Computed properties of Ti2RhAl2 (R3m)

This crystal was built from Ti2CoAl2 (R3m; itself made from Al by substitution) by replacing Co by Rh.

PBEsol: plane-wave DFT (Quantum ESPRESSO), gave the structure
SevenNet-0: machine-learned potential, relaxed for itself
r2SCAN: meta-GGA DFT (VASP), at the PBEsol geometry

Computing times, on virtual CPUs of a shared Intel Xeon server
Method | k-points | One run
PBEsol (Quantum ESPRESSO) | 14×14×14 | 4.3 min on 8 CPUs
r2SCAN (VASP) | 14×14×14 | not given
r2SCAN-L (VASP) | 14×14×14 | not given
SevenNet-0 | n/a | under 1 s on 1 CPU
One run is the wall time to compute the 5-atom cell from scratch, at fixed geometry with those k-points, plus any analysis of its bands, orbitals and charges, which differs between methods.

The density of states is a broadened average over interpolated bands, and can be 20% or more from the value at the Fermi level itself.

Formation energy (eV/atom): PBEsol gives −0.298, SevenNet-0 gives −0.454
Volume per atom (Å³): PBEsol gives 15.61, SevenNet-0 gives 16.08
Density of states at E_F (states/eV per atom): PBEsol gives 0.89, r2SCAN gives 0.81

It has no band gap in PBEsol.

At 0 K, SevenNet-0 finds almost no stiffness against one strain.

The crystal is trigonal, R3m (No. 160, hexagonal axes), with a = 2.881 Å, c = 32.577 Å. Its sites are Al 3a (0, 0, 0.3938), 3a (0, 0, 0.7985); Ti 3a (0, 0, 0.2029), 3a (0, 0, 0.6045); Rh 3a (0, 0, 0.0003).